Crystal record: Sb4S4BrI3 (Pm)

The starting structure is that of SbSI (Pnma), with 1/4 of the I replaced by Br in one ordered arrangement.

VASP relaxed the cell in PBE+D3(BJ), with PBE PAW potentials (S, Br, Sb, I), a 370 eV cutoff, Gaussian smearing of 0.02 eV. That geometry also served for G0W0@PBE (VASP).

Computing times, on virtual CPUs of a shared server
Method | k-points | One run
PBE+D3(BJ) (VASP) | 3×6×2 | not given
r2SCAN+D3(BJ) (VASP) | 3×6×2 | not given
HSE06@PBE (GPAW) | 2×3×1 | 51 s on 4 CPUs
G0W0@PBE (VASP) | 1×3×1 | not given
One run is the wall time to compute the 12-atom cell from scratch, at fixed geometry with those k-points, plus any analysis of its bands, orbitals and charges, which differs between methods.

The G0W0@PBE k-mesh misses a band edge, which was reached by a step of 0.66 eV along the PBE+D3(BJ) bands. Spin-orbit coupling is left out of the properties listed below, though the crystal holds I. The formation energy's elemental references include the Br2 molecule, the I2 molecule and the S8 molecule. A review of the runs doubts the band gap from HSE06@PBE (GPAW) and G0W0@PBE (VASP), as the step to a band edge, which was taken from another method's bands, may not hold here.

data_Sb4S4BrI3
_symmetry_space_group_name_H-M 'Pm'
_symmetry_Int_Tables_number 6
_cell_length_a 8.388
_cell_length_b 4.026
_cell_length_c 10.017
_cell_angle_alpha 90
_cell_angle_beta 90.47
_cell_angle_gamma 90
loop_
_atom_site_label
_atom_site_fract_x
_atom_site_fract_y
_atom_site_fract_z
S1 0.1581 0.5 0.0424
S2 0.8383 0 0.9476
S3 0.3432 0 0.5513
S4 0.6608 0.5 0.453
Br1 0.9893 0.5 0.6802
Sb1 0.3748 0.5 0.3767
Sb2 0.8746 0.5 0.1216
Sb3 0.6288 0 0.6271
Sb4 0.1202 0 0.8673
I1 0.0122 0 0.3306
I2 0.4887 0.5 0.8318
I3 0.511 0 0.1704

Property | Method and value
Band gap (eV) | PBE+D3(BJ) gives 1.46, G0W0@PBE gives 2.14
Formation energy (eV/atom) | PBE+D3(BJ) gives −0.559
Volume per atom (Å³) | PBE+D3(BJ) gives 28.19

In PBE+D3(BJ) the gap is nearly direct; the valence edge is mainly I p and S p; the conduction edge is mainly Sb p.

At 0 K, the machine-learned potential PET-OMat-S+D3(BJ) finds no imaginary vibration in a supercell of 24 atoms.